Relaxed structures: In2Ga3Al2P7

The amount of Tl in In2Ga3Al2P7 was varied, by putting it in place of one In atom (site 1 of 2) in cells of 42 and 28 atoms. In each cell the atoms and the lattice relaxed.

In2Ga3Al2P7 (R3m), relaxed in r2SCAN50:
{"group": "R3m", "cell": {"a": 3.921, "c": 67.451}, "sites": [["Al", "3a", 0, 0, 0.2834], ["Al", "3a", 0, 0, 0.5705], ["Ga", "3a", 0, 0, 0.1453], ["Ga", "3a", 0, 0, 0.7144], ["Ga", "3a", 0, 0, 0.8578], ["In", "3a", 0, 0, 0.4296], ["In", "3a", 0, 0, 0.9987], ["P", "3a", 0, 0, 0.1106], ["P", "3a", 0, 0, 0.2484], ["P", "3a", 0, 0, 0.3921], ["P", "3a", 0, 0, 0.5356], ["P", "3a", 0, 0, 0.6797], ["P", "3a", 0, 0, 0.823], ["P", "3a", 0, 0, 0.9612]]}

Tl substituting for In (site 1 of 2) in In2Ga3Al2P7 (R3m), 16.7% Tl, relaxed in HSE06:
42
Lattice="0 -6.8508 -0.0001 -5.9329 -3.4254 0.0001 1.9779 -1.142 -22.6761" pbc="T T T"
P -3.955 -6.88 -21.782
P -0.024 -6.837 -21.782
P -1.952 -3.411 -21.782
Ga -3.955 -6.854 -19.426
Ga -0.002 -6.85 -19.426
Ga -1.975 -3.424 -19.426
P -3.955 -9.137 -18.672
P -1.98 -5.708 -18.672
P 0.003 -2.282 -18.672
In -3.955 -9.136 -16.123
In -1.978 -5.708 -16.123
In 0.001 -2.283 -16.123
P -1.978 -7.993 -15.145
P -3.955 -4.567 -15.142
P 0 -4.567 -15.145
Ga -1.977 -7.993 -12.787
Ga -3.955 -4.567 -12.785
Ga 0 -4.567 -12.787
P -3.955 -6.851 -12.035
P 0 -6.851 -12.036
P -1.977 -3.425 -12.035
Ga -3.955 -6.851 -9.667
Ga 0 -6.851 -9.668
Ga -1.977 -3.425 -9.667
P -3.956 -9.135 -8.907
P -1.977 -5.709 -8.907
P 0 -2.283 -8.907
Al -3.956 -9.135 -6.541
Al -1.977 -5.709 -6.541
Al 0 -2.283 -6.541
P -1.98 -7.994 -5.788
P -3.953 -4.568 -5.788
P 0 -4.565 -5.788
Al -1.982 -7.995 -3.415
Al -3.951 -4.57 -3.415
Al 0 -4.562 -3.415
P -3.955 -6.851 -2.657
P 0 -6.851 -2.696
P -1.978 -3.425 -2.657
In -3.955 -6.851 -0.104
Tl 0 -6.851 -0.113
In -1.978 -3.425 -0.104

Tl substituting for In (site 1 of 2) in In2Ga3Al2P7 (R3m), 16.7% Tl, relaxed in PBEsol:
42
Lattice="0 -6.8273 -0.0001 -5.9127 -3.4136 0.0001 1.9714 -1.1382 -22.6002" pbc="T T T"
P -3.941 -6.86 -21.697
P -0.027 -6.812 -21.697
P -1.943 -3.398 -21.697
Ga -3.941 -6.831 -19.354
Ga -0.002 -6.826 -19.354
Ga -1.968 -3.412 -19.354
P -3.941 -9.106 -18.609
P -1.973 -5.688 -18.609
P 0.003 -2.275 -18.609
In -3.942 -9.105 -16.069
In -1.972 -5.689 -16.069
In 0.002 -2.275 -16.069
P -1.971 -7.965 -15.089
P -3.941 -4.552 -15.086
P 0 -4.552 -15.089
Ga -1.97 -7.966 -12.743
Ga -3.941 -4.552 -12.74
Ga 0.001 -4.552 -12.743
P -3.941 -6.828 -11.998
P 0 -6.828 -12
P -1.97 -3.414 -11.998
Ga -3.942 -6.828 -9.641
Ga 0 -6.827 -9.643
Ga -1.971 -3.414 -9.641
P -3.942 -9.104 -8.89
P -1.97 -5.69 -8.89
P 0 -2.275 -8.89
Al -3.943 -9.104 -6.525
Al -1.97 -5.69 -6.525
Al 0 -2.274 -6.525
P -1.973 -7.967 -5.773
P -3.939 -4.553 -5.773
P 0 -4.549 -5.773
Al -1.976 -7.968 -3.401
Al -3.937 -4.555 -3.401
Al 0 -4.546 -3.401
P 0 -6.827 -2.688
P -3.942 -6.827 -2.643
P -1.971 -3.414 -2.643
In -3.942 -6.827 -0.101
Tl 0 -6.827 -0.11
In -1.971 -3.414 -0.101

Tl substituting for In (site 1 of 2) in In2Ga3Al2P7 (R3m), 16.7% Tl, relaxed in r2SCAN:
42
Lattice="0 -6.8459 -0.0001 -5.9287 -3.4229 0.0001 1.9766 -1.1412 -22.678" pbc="T T T"
P -3.952 -6.879 -21.771
P -0.028 -6.83 -21.771
P -1.948 -3.407 -21.771
Ga -3.952 -6.849 -19.423
Ga -0.002 -6.845 -19.423
Ga -1.973 -3.422 -19.423
P -3.952 -9.131 -18.673
P -1.978 -5.704 -18.673
P 0.003 -2.281 -18.673
In -3.952 -9.129 -16.121
In -1.977 -5.704 -16.121
In 0.001 -2.281 -16.121
P -1.976 -7.987 -15.137
P -3.952 -4.564 -15.133
P 0 -4.564 -15.137
Ga -1.976 -7.987 -12.786
Ga -3.952 -4.564 -12.783
Ga 0 -4.564 -12.786
P -3.952 -6.846 -12.036
P 0 -6.846 -12.037
P -1.976 -3.423 -12.036
Ga -3.952 -6.846 -9.674
Ga 0 -6.846 -9.676
Ga -1.976 -3.423 -9.674
P -3.953 -9.128 -8.916
P -1.976 -5.705 -8.916
P 0 -2.281 -8.916
Al -3.954 -9.129 -6.549
Al -1.975 -5.706 -6.549
Al 0 -2.281 -6.549
P -1.979 -7.988 -5.793
P -3.95 -4.565 -5.793
P 0 -4.561 -5.793
Al -1.982 -7.99 -3.418
Al -3.947 -4.567 -3.418
Al 0 -4.558 -3.418
P -3.953 -6.846 -2.658
P 0 -6.846 -2.705
P -1.976 -3.423 -2.658
In -3.952 -6.846 -0.102
Tl 0 -6.846 -0.114
In -1.976 -3.423 -0.102

Tl substituting for In (site 1 of 2) in In2Ga3Al2P7 (R3m), 16.7% Tl, relaxed in r2SCAN50:
42
Lattice="0 -6.7965 -0.0001 -5.886 -3.3983 0.0001 1.9624 -1.133 -22.4869" pbc="T T T"
P -3.923 -6.821 -21.599
P -0.021 -6.785 -21.599
P -1.94 -3.386 -21.599
Ga -3.924 -6.799 -19.262
Ga -0.001 -6.796 -19.262
Ga -1.96 -3.397 -19.262
P -3.924 -9.064 -18.516
P -1.963 -5.663 -18.516
P 0.002 -2.265 -18.516
In -3.924 -9.063 -15.99
In -1.963 -5.663 -15.99
In 0.001 -2.265 -15.99
P -1.962 -7.929 -15.025
P -3.924 -4.531 -15.023
P 0 -4.531 -15.025
Ga -1.962 -7.929 -12.687
Ga -3.924 -4.531 -12.685
Ga 0 -4.531 -12.687
P -3.924 -6.797 -11.942
P 0 -6.796 -11.943
P -1.962 -3.398 -11.942
Ga -3.924 -6.797 -9.594
Ga 0 -6.796 -9.595
Ga -1.962 -3.398 -9.594
P -3.924 -9.062 -8.843
P -1.962 -5.664 -8.843
P 0 -2.265 -8.843
Al -3.925 -9.062 -6.489
Al -1.961 -5.664 -6.489
Al 0 -2.265 -6.489
P -1.963 -7.93 -5.737
P -3.923 -4.532 -5.736
P 0 -4.529 -5.737
Al -1.965 -7.931 -3.377
Al -3.92 -4.533 -3.377
Al 0 -4.527 -3.377
P 0 -6.797 -2.651
P -3.924 -6.797 -2.622
P -1.962 -3.398 -2.622
In -3.924 -6.797 -0.094
Tl 0 -6.796 -0.099
In -1.962 -3.398 -0.094

Tl substituting for In (site 1 of 2) in In2Ga3Al2P7 (R3m), 25% Tl, relaxed in HSE06:
28
Lattice="-1.9791 -3.4278 0 1.9791 -3.4278 0 -1.9791 -1.1426 45.3573" pbc="T T T"
P 0 -2.285 0.926
Ga 0 -2.285 3.278
P 0 -4.57 4.03
In 0 -4.57 6.58
P -1.979 -3.428 7.557
Ga -1.979 -3.428 9.914
P 0 -2.285 10.665
Ga 0 -2.285 13.032
P 0 -4.57 13.791
Al 0 -4.57 16.157
P -1.979 -3.428 16.908
Al -1.979 -3.428 19.281
P 0 -2.285 20.027
In 0 -2.285 22.578
P 0 -4.57 23.555
Ga 0 -4.57 25.912
P -1.979 -3.428 26.666
In -1.979 -3.428 29.214
P -1.979 -5.713 30.191
Ga -1.979 -5.713 32.548
P 0 -4.57 33.299
Ga 0 -4.57 35.666
P -1.979 -3.428 36.425
Al -1.979 -3.428 38.791
P -1.979 -5.713 39.542
Al -1.979 -5.713 41.917
P 0 -4.57 42.654
Tl 0 -4.57 45.239

Tl substituting for In (site 1 of 2) in In2Ga3Al2P7 (R3m), 25% Tl, relaxed in PBEsol:
28
Lattice="-1.9726 -3.4167 0 1.9726 -3.4167 0 -1.9726 -1.1389 45.2003" pbc="T T T"
P 0 -2.278 0.939
Ga 0 -2.278 3.279
P 0 -4.556 4.022
In 0 -4.556 6.562
P -1.973 -3.417 7.54
Ga -1.973 -3.417 9.885
P 0 -2.278 10.627
Ga 0 -2.278 12.984
P 0 -4.556 13.734
Al 0 -4.556 16.098
P -1.973 -3.417 16.848
Al -1.973 -3.417 19.219
P 0 -2.278 19.962
In 0 -2.278 22.504
P 0 -4.556 23.482
Ga 0 -4.556 25.828
P -1.973 -3.417 26.571
In -1.973 -3.417 29.11
P -1.973 -5.694 30.088
Ga -1.973 -5.694 32.434
P 0 -4.556 33.175
Ga 0 -4.556 35.532
P -1.973 -3.417 36.282
Al -1.973 -3.417 38.647
P -1.973 -5.694 39.396
Al -1.973 -5.694 41.769
P 0 -4.556 42.504
Tl 0 -4.556 45.083

Tl substituting for In (site 1 of 2) in In2Ga3Al2P7 (R3m), 25% Tl, relaxed in r2SCAN:
28
Lattice="-1.9777 -3.4254 0 1.9777 -3.4254 0 -1.9777 -1.1418 45.3669" pbc="T T T"
P 0 -2.284 0.945
Ga 0 -2.284 3.289
P 0 -4.567 4.038
In 0 -4.567 6.59
P -1.978 -3.425 7.573
Ga -1.978 -3.425 9.924
P 0 -2.284 10.671
Ga 0 -2.284 13.032
P 0 -4.567 13.79
Al 0 -4.567 16.157
P -1.978 -3.425 16.91
Al -1.978 -3.425 19.285
P 0 -2.284 20.031
In 0 -2.284 22.585
P 0 -4.567 23.568
Ga 0 -4.567 25.919
P -1.978 -3.425 26.669
In -1.978 -3.425 29.22
P -1.978 -5.709 30.203
Ga -1.978 -5.709 32.554
P 0 -4.567 33.301
Ga 0 -4.567 35.662
P -1.978 -3.425 36.42
Al -1.978 -3.425 38.787
P -1.978 -5.709 39.54
Al -1.978 -5.709 41.917
P 0 -4.567 42.652
Tl 0 -4.567 45.247

Tl substituting for In (site 1 of 2) in In2Ga3Al2P7 (R3m), 25% Tl, relaxed in r2SCAN50:
28
Lattice="-1.9623 -3.3989 0 1.9623 -3.3989 0 -1.9623 -1.133 45.0057" pbc="T T T"
P 0 -2.266 0.912
Ga 0 -2.266 3.247
P 0 -4.532 3.992
In 0 -4.532 6.52
P -1.962 -3.399 7.484
Ga -1.962 -3.399 9.824
P 0 -2.266 10.567
Ga 0 -2.266 12.917
P 0 -4.532 13.668
Al 0 -4.532 16.024
P -1.962 -3.399 16.776
Al -1.962 -3.399 19.137
P 0 -2.266 19.885
In 0 -2.266 22.413
P 0 -4.532 23.378
Ga 0 -4.532 25.718
P -1.962 -3.399 26.464
In -1.962 -3.399 28.991
P -1.962 -5.665 29.955
Ga -1.962 -5.665 32.295
P 0 -4.532 33.038
Ga 0 -4.532 35.388
P -1.962 -3.399 36.139
Al -1.962 -3.399 38.495
P -1.962 -5.665 39.248
Al -1.962 -5.665 41.609
P 0 -4.532 42.349
Tl 0 -4.532 44.9
